Relaxed structures: Y3ScO6

One point defect at a time was put into Y3ScO6: Sc vacancy; Y-on-Sc antisite. The perfect cell has 40 atoms. Its lattice was held, and the atoms relaxed.

Y3ScO6 (Cmc21), relaxed in r2SCAN:
{"group": "Cmc2_1", "cell": {"a": 8.908, "b": 10.94, "c": 5.533}, "sites": [["O", "4a", 0, 0.2775, 0.2757], ["O", "4a", 0, 0.4825, 0.6666], ["O", "8b", 0.1557, 0.2477, 0.7518], ["O", "8b", 0.1608, 0.0147, 0.2268], ["Sc", "4a", 0, 0.3388, 0.9312], ["Y", "4a", 0, 0.1028, 0.5011], ["Y", "8b", 0.1999, 0.3874, 0.4482]]}

A neutral Sc vacancy in Y3ScO6 (Cmc21), 40-atom cell, spin-polarized, relaxed in r2SCAN:
39
Lattice="8.9081 0 0 4.454 -5.47 -5.533 -4.454 5.47 -5.533" pbc="T T T"
O 1.442 -0.218 -9.573
O 7.466 -0.218 -9.573
O 4.454 -0.192 -9.268
Y 0 1.11 -8.318
Y 2.69 -1.167 -7.969
Y 6.218 -1.167 -7.969
Sc 4.454 1.819 -7.941
O 4.454 -2.473 -7.293
O 0 3.05 -7.009
O 7.503 -2.644 -6.896
O 10.314 -2.644 -6.896
O 3.063 2.787 -6.924
O 5.845 2.787 -6.924
O 1.425 0.192 -6.791
O 7.483 0.192 -6.791
O 4.454 0.29 -6.562
Y 8.908 -1.135 -5.576
Y 4.454 4.332 -5.568
Y 7.031 -4.201 -5.275
Y 10.785 -4.201 -5.275
Y 2.689 1.2 -5.276
Y 6.219 1.2 -5.276
Sc 0 3.657 -5.108
O 8.908 -3.053 -4.344
O 4.454 2.426 -4.341
O 1.45 -0.23 -4.062
O 7.458 -0.23 -4.062
O -1.387 2.65 -4.11
O 1.387 2.65 -4.11
O 3.16 -2.884 -4.029
O 5.748 -2.884 -4.029
O 4.454 0.043 -3.26
Y 0 1.019 -2.855
Y 2.708 -1.267 -2.527
Y 6.2 -1.267 -2.527
Sc 4.454 1.912 -2.404
O 1.435 0.165 -1.291
O 7.473 0.165 -1.291
O 4.454 0.206 -0.862

A neutral Sc vacancy in Y3ScO6 (Cmc21), 40-atom cell, spin-polarized, relaxed in PBEsol:
39
Lattice="8.8447 0 0 4.4223 -5.4345 -5.502 -4.4223 5.4345 -5.502" pbc="T T T"
O 1.434 -0.242 -9.524
O 7.41 -0.242 -9.524
O 4.422 -0.149 -9.233
Y 0 1.118 -8.276
Y 2.719 -1.205 -7.899
Y 6.126 -1.205 -7.899
Sc 4.422 1.847 -7.92
O 4.422 -2.429 -7.227
O 0 3.032 -7.006
O 7.454 -2.653 -6.863
O 10.236 -2.653 -6.863
O 3.06 2.802 -6.846
O 5.785 2.802 -6.846
O 1.426 0.176 -6.748
O 7.419 0.176 -6.748
O 4.422 0.308 -6.568
Y 8.845 -1.116 -5.553
Y 4.422 4.296 -5.564
Y 7.031 -4.191 -5.233
Y 10.658 -4.191 -5.233
Y 2.694 1.193 -5.24
Y 6.15 1.193 -5.24
Sc 0 3.673 -5.12
O 8.845 -3.005 -4.348
O 4.422 2.428 -4.307
O -1.393 2.669 -4.142
O 1.393 2.669 -4.142
O 1.426 -0.185 -4.034
O 7.418 -0.185 -4.034
O 2.925 -2.978 -3.842
O 5.919 -2.978 -3.842
O 4.422 0.022 -3.406
Y 0 1.111 -2.809
Y 2.69 -1.247 -2.531
Y 6.155 -1.247 -2.531
Sc 4.422 1.838 -2.388
O 1.421 0.169 -1.29
O 7.423 0.169 -1.29
O 4.422 0.175 -0.866

A neutral Y-on-Sc antisite in Y3ScO6 (Cmc21), 40-atom cell, relaxed in r2SCAN:
40
Lattice="8.9081 0 0 4.454 -5.47 -5.533 -4.454 5.47 -5.533" pbc="T T T"
O 1.426 -0.187 -9.571
O 7.482 -0.187 -9.571
O 4.454 -0.173 -9.238
Y 0 1.119 -8.3
Y 2.652 -1.24 -8.057
Y 6.256 -1.24 -8.057
Sc 4.454 1.794 -7.918
O 4.454 -2.43 -7.219
O 0 3.035 -7.052
O 7.511 -2.708 -6.904
O 10.305 -2.708 -6.904
O 3.08 2.791 -6.902
O 5.828 2.791 -6.902
O 1.443 0.158 -6.794
O 7.465 0.158 -6.794
O 4.454 0.241 -6.473
Y 8.908 -1.133 -5.551
Y 4.454 4.349 -5.55
Y 2.674 1.25 -5.252
Y 6.234 1.25 -5.252
Y 7.153 -4.262 -5.22
Y 10.663 -4.262 -5.22
Y 4.454 -1.769 -5.187
Sc 0 3.705 -5.164
O 8.908 -3.025 -4.294
O 4.454 2.451 -4.273
O -1.391 2.705 -4.191
O 1.391 2.705 -4.191
O 3.016 -2.839 -4.053
O 5.892 -2.839 -4.053
O 1.452 -0.181 -4.036
O 7.456 -0.181 -4.036
O 4.454 -0.132 -3.626
Y 0 1.111 -2.804
Y 2.669 -1.223 -2.449
Y 6.239 -1.223 -2.449
Sc 4.454 1.766 -2.375
O 1.43 0.19 -1.258
O 7.479 0.19 -1.258
O 4.454 0.18 -0.906

A neutral Y-on-Sc antisite in Y3ScO6 (Cmc21), 40-atom cell, relaxed in PBEsol:
40
Lattice="8.8447 0 0 4.4223 -5.4345 -5.502 -4.4223 5.4345 -5.502" pbc="T T T"
O 1.415 -0.187 -9.517
O 7.43 -0.187 -9.517
O 4.422 -0.171 -9.205
Y 0 1.111 -8.257
Y 2.64 -1.225 -8.006
Y 6.205 -1.225 -8.006
Sc 4.422 1.792 -7.872
O 4.422 -2.414 -7.183
O 0 3.016 -7.019
O 7.454 -2.684 -6.857
O 10.235 -2.684 -6.857
O 3.055 2.778 -6.854
O 5.79 2.778 -6.854
O 1.432 0.159 -6.755
O 7.413 0.159 -6.755
O 4.422 0.233 -6.455
Y 8.845 -1.125 -5.524
Y 4.422 4.322 -5.525
Y 7.107 -4.24 -5.188
Y 10.582 -4.24 -5.188
Y 4.422 -1.768 -5.156
Y 2.661 1.235 -5.217
Y 6.183 1.235 -5.217
Sc 0 3.671 -5.133
O 8.845 -3.007 -4.275
O 4.422 2.435 -4.255
O -1.384 2.68 -4.158
O 1.384 2.68 -4.158
O 2.991 -2.824 -4.023
O 5.854 -2.824 -4.023
O 1.441 -0.183 -4.013
O 7.404 -0.183 -4.013
O 4.422 -0.127 -3.625
Y 0 1.103 -2.795
Y 2.656 -1.208 -2.43
Y 6.189 -1.208 -2.43
Sc 4.422 1.764 -2.36
O 1.418 0.192 -1.251
O 7.426 0.192 -1.251
O 4.422 0.177 -0.92

A neutral Y-on-Sc antisite in Y3ScO6 (Cmc21), 40-atom cell, relaxed in HSE06:
40
Lattice="8.9001 0 0 4.4501 -5.4614 -5.5224 -4.4501 5.4614 -5.5224" pbc="T T T"
O 1.424 -0.18 -9.554
O 7.476 -0.18 -9.554
O 4.45 -0.178 -9.198
Y 0 1.119 -8.283
Y 2.642 -1.247 -8.048
Y 6.258 -1.247 -8.048
Sc 4.45 1.779 -7.903
O 4.45 -2.422 -7.2
O 0 3.037 -7.038
O 7.506 -2.71 -6.897
O 10.294 -2.71 -6.897
O 3.079 2.78 -6.895
O 5.821 2.78 -6.895
O 1.441 0.151 -6.783
O 7.46 0.151 -6.783
O 4.45 0.25 -6.437
Y 8.9 -1.13 -5.538
Y 4.45 4.341 -5.537
Y 2.663 1.257 -5.25
Y 6.238 1.257 -5.25
Y 7.139 -4.247 -5.217
Y 10.661 -4.247 -5.217
Y 4.45 -1.753 -5.175
Sc 0 3.712 -5.154
O 8.9 -3.026 -4.285
O 4.45 2.44 -4.265
O -1.388 2.709 -4.189
O 1.388 2.709 -4.189
O 3.017 -2.828 -4.053
O 5.883 -2.828 -4.053
O 1.449 -0.173 -4.029
O 7.451 -0.173 -4.029
O 4.45 -0.141 -3.594
Y 0 1.109 -2.794
Y 2.658 -1.229 -2.451
Y 6.242 -1.229 -2.451
Sc 4.45 1.751 -2.371
O 1.427 0.181 -1.257
O 7.473 0.181 -1.257
O 4.45 0.187 -0.88
